Relaxed structures: Ge2Si5

One point defect at a time was put into Ge2Si5: Ge-on-Si antisite (site 2 of 5); Ge vacancy (next to 1 Ge and 3 Si). The perfect cell has 42 atoms. Its lattice was held, and the atoms relaxed.

Ge2Si5 (C2/m), relaxed in PBEsol (Quantum ESPRESSO):
{"group": "C2/m", "cell": {"a": 6.729, "b": 3.885, "c": 22.284, "beta": 95.78}, "sites": [["Ge", "4i", 0.0185, 0.5, 0.5553], ["Ge", "4i", 0.1248, 0.5, 0.8746], ["Si", "4i", 0.0541, 0, 0.1621], ["Si", "4i", 0.0893, 0, 0.2679], ["Si", "4i", 0.161, 0.5, 0.9829], ["Si", "4i", 0.1973, 0, 0.5917], ["Si", "4i", 0.2326, 0, 0.6976]]}

Ge2Si5 (C2/m), relaxed in PBE (VASP):
{"group": "C2/m", "cell": {"a": 6.8, "b": 3.926, "c": 22.527, "beta": 95.78}, "sites": [["Ge", "4i", 0.0186, 0.5, 0.5556], ["Ge", "4i", 0.1248, 0.5, 0.8745], ["Si", "4i", 0.0542, 0, 0.1625], ["Si", "4i", 0.0893, 0, 0.2679], ["Si", "4i", 0.161, 0.5, 0.9831], ["Si", "4i", 0.1975, 0, 0.5924], ["Si", "4i", 0.2327, 0, 0.6979]]}

A neutral Ge-on-Si antisite (site 2 of 5) in Ge2Si5 (C2/m), 42-atom cell, relaxed in PBEsol (Quantum ESPRESSO):
42
Lattice="0 -6.7292 0 -5.8277 3.3646 0 1.9426 -1.1215 -22.1707" pbc="T T T"
Si -3.883 -2.242 -21.783
Si -0.002 -2.242 -21.783
Si -1.943 1.119 -21.783
Ge -3.883 -2.242 -19.383
Ge -0.002 -2.242 -19.383
Ge -1.942 1.119 -19.383
Si 0 -4.486 -18.574
Si -1.942 -1.122 -18.569
Si -3.885 2.243 -18.574
Si 0 -4.486 -16.23
Si -1.942 -1.122 -16.225
Si -3.885 2.243 -16.23
Si -1.943 -3.365 -15.466
Si -3.886 0 -15.468
Si 0 0 -15.466
Si -1.943 -3.365 -13.12
Si -3.886 0 -13.123
Si 0 0 -13.12
Ge -3.885 -2.242 -12.315
Ge 0.001 -2.243 -12.315
Ge -1.944 1.121 -12.315
Ge -3.885 -2.241 -9.866
Ge 0.002 -2.244 -9.866
Ge -1.944 1.12 -9.866
Si -3.885 -4.483 -9.061
Si -0.003 -4.488 -9.061
Si -1.939 -1.123 -9.061
Si -3.885 -4.482 -6.715
Si -0.004 -4.488 -6.715
Si -1.939 -1.124 -6.715
Si -3.885 0 -5.98
Si -1.942 -3.365 -5.943
Si 0 0 -5.943
Si -1.943 -3.364 -3.595
Ge -3.885 0 -3.596
Si 0 0 -3.595
Ge -1.912 -5.59 -2.764
Ge -3.885 -2.278 -2.764
Ge -0.031 -2.225 -2.764
Si -1.939 -5.606 -0.368
Si -3.885 -2.247 -0.368
Si -0.004 -2.241 -0.368

A neutral Ge-on-Si antisite (site 2 of 5) in Ge2Si5 (C2/m), 42-atom cell, relaxed in PBE (VASP):
42
Lattice="0 -6.8004 0 -5.8893 3.4002 0 1.9631 -1.1334 -22.4125" pbc="T T T"
Si -3.924 -2.265 -22.023
Si -0.002 -2.265 -22.023
Si -1.963 1.13 -22.023
Ge -3.924 -2.266 -19.592
Ge -0.002 -2.266 -19.591
Ge -1.963 1.131 -19.592
Si 0 -4.534 -18.767
Si -1.963 -1.134 -18.76
Si -3.926 2.267 -18.767
Si 0 -4.534 -16.406
Si -1.963 -1.133 -16.402
Si -3.926 2.267 -16.406
Si -1.963 -3.401 -15.641
Si -3.927 0 -15.643
Si 0 0 -15.641
Si -1.963 -3.401 -13.28
Si -3.927 0 -13.283
Si 0 0 -13.28
Ge -3.926 -2.265 -12.459
Ge 0.001 -2.267 -12.459
Ge -1.964 1.133 -12.459
Ge -3.926 -2.264 -9.968
Ge 0.002 -2.268 -9.968
Ge -1.965 1.132 -9.968
Si -3.926 -4.529 -9.147
Si -0.004 -4.536 -9.147
Si -1.959 -1.136 -9.146
Si -3.926 -4.529 -6.785
Si -0.004 -4.536 -6.785
Si -1.959 -1.136 -6.785
Si -3.926 0 -6.053
Si -1.963 -3.4 -6.008
Si 0 0 -6.008
Si -1.963 -3.4 -3.643
Ge -3.927 0 -3.641
Si 0 0 -3.643
Ge -1.927 -5.646 -2.793
Ge -3.927 -2.308 -2.793
Ge -0.037 -2.246 -2.793
Si -1.958 -5.664 -0.364
Si -3.926 -2.272 -0.364
Si -0.005 -2.264 -0.365

A neutral Ge vacancy (next to 1 Ge and 3 Si) in Ge2Si5 (C2/m), 42-atom cell, relaxed in PBEsol (Quantum ESPRESSO):
41
Lattice="0 -6.7292 0 -5.8277 3.3646 0 1.9426 -1.1215 -22.1707" pbc="T T T"
Si -3.879 -2.248 -21.797
Si 0.007 -2.246 -21.797
Si -1.935 1.117 -21.796
Ge -3.932 -2.214 -19.369
Ge -0.049 -2.217 -19.369
Ge -1.996 1.152 -19.356
Si -0.05 -4.458 -18.526
Si -1.992 -1.093 -18.526
Si -3.956 2.284 -18.519
Si -0.097 -4.432 -16.15
Si -2.038 -1.064 -16.15
Si -4.023 2.323 -16.141
Si -2.057 -3.324 -15.397
Si -3.977 0.079 -15.397
Si -0.15 0.086 -15.284
Si -2.126 -3.303 -13.036
Si -4.03 0.128 -13.036
Si -0.234 0.135 -12.859
Ge -0.181 -2.179 -12.242
Ge -4.031 -2.119 -12.242
Ge -2.229 1.287 -11.921
Ge 0.054 -2.397 -9.807
Ge -3.725 -2.213 -9.807
Si -3.499 2.02 -9.454
Si -0.139 -4.836 -9.121
Si -1.709 -0.826 -9.121
Si -3.667 2.117 -6.971
Si 0.126 -4.591 -6.788
Si -1.788 -1.178 -6.788
Si -1.81 -3.449 -6.052
Si -3.746 -0.072 -6.052
Si 0.198 -0.114 -6.063
Si -1.88 -3.403 -3.678
Si 0.109 -0.063 -3.684
Si -3.821 -0.035 -3.678
Ge -1.86 1.074 -2.867
Ge -3.815 -2.275 -2.829
Ge 0.063 -2.288 -2.829
Si 0.012 -2.253 -0.403
Si -3.871 -2.248 -0.403
Si -1.925 1.111 -0.42

A neutral Ge vacancy (next to 1 Ge and 3 Si) in Ge2Si5 (C2/m), 42-atom cell, relaxed in PBE (VASP):
41
Lattice="0 -6.8004 0 -5.8893 3.4002 0 1.9631 -1.1334 -22.4125" pbc="T T T"
Si -3.919 -2.271 -22.037
Si 0.008 -2.271 -22.037
Si -1.956 1.129 -22.037
Ge -3.97 -2.24 -19.578
Ge -0.045 -2.242 -19.578
Ge -2.012 1.162 -19.567
Si -0.048 -4.506 -18.724
Si -2.011 -1.106 -18.724
Si -3.992 2.305 -18.718
Si -0.092 -4.482 -16.335
Si -2.054 -1.079 -16.335
Si -4.05 2.338 -16.327
Si -2.069 -3.361 -15.58
Si -4.014 0.072 -15.58
Si -0.138 0.08 -15.485
Si -2.129 -3.334 -13.205
Si -4.067 0.111 -13.205
Si -0.21 0.121 -13.05
Ge -4.06 -2.155 -12.39
Ge -0.164 -2.207 -12.39
Ge -2.226 1.285 -12.131
Ge 0.049 -2.405 -9.912
Ge -3.782 -2.241 -9.912
Si -3.559 2.055 -9.499
Si -0.136 -4.845 -9.195
Si -1.761 -0.86 -9.195
Si -3.725 2.151 -7.007
Si 0.116 -4.628 -6.844
Si -1.824 -1.187 -6.844
Si -1.84 -3.478 -6.102
Si -3.798 -0.068 -6.102
Si 0.176 -0.101 -6.116
Si -1.902 -3.438 -3.715
Si 0.103 -0.06 -3.722
Si -3.863 -0.034 -3.715
Ge -3.859 -2.299 -2.855
Ge 0.061 -2.309 -2.855
Ge -1.885 1.088 -2.887
Si -3.912 -2.272 -0.398
Si 0.012 -2.277 -0.398
Si -1.945 1.123 -0.411
